Relaxed structures: Nb2S5

In Nb2S5, every S atom was replaced by O, Se or Te. Each began in the structure of Nb2S5, and the atoms and the lattice relaxed within its symmetry.

Nb2Se5 (C2/m), unstable to distortion according to a learned potential, relaxed in PBEsol (VASP):
{"group": "C2/m", "cell": {"a": 15.106, "b": 5.015, "c": 5.179, "beta": 91.15}, "sites": [["Nb", "4i", 0.1605, 0, 0.9098], ["Se", "2a", 0, 0, 0], ["Se", "4i", 0.1528, 0, 0.4644], ["Se", "4i", 0.1681, 0.5, 0.0344]]}

Nb2Te5 (Cmmm), unstable to distortion according to a learned potential, relaxed in PBEsol (VASP):
{"group": "Cmmm", "cell": {"a": 5.378, "b": 16.127, "c": 5.497}, "sites": [["Nb", "4i", 0, 0.1643, 0], ["Te", "2a", 0, 0, 0], ["Te", "4i", 0, 0.34, 0], ["Te", "4j", 0, 0.203, 0.5]]}

Nb2Se5 (C2/m), held on the lattice of Nb2S5, relaxed in PBEsol (VASP):
{"group": "C2/m", "cell": {"a": 14.47, "b": 4.707, "c": 5.123, "beta": 90.21}, "sites": [["Nb", "4i", 0.1672, 0, 0.0818], ["Se", "2a", 0, 0, 0], ["Se", "4i", 0.1535, 0, 0.5298], ["Se", "4i", 0.1564, 0.5, 0.9005]]}
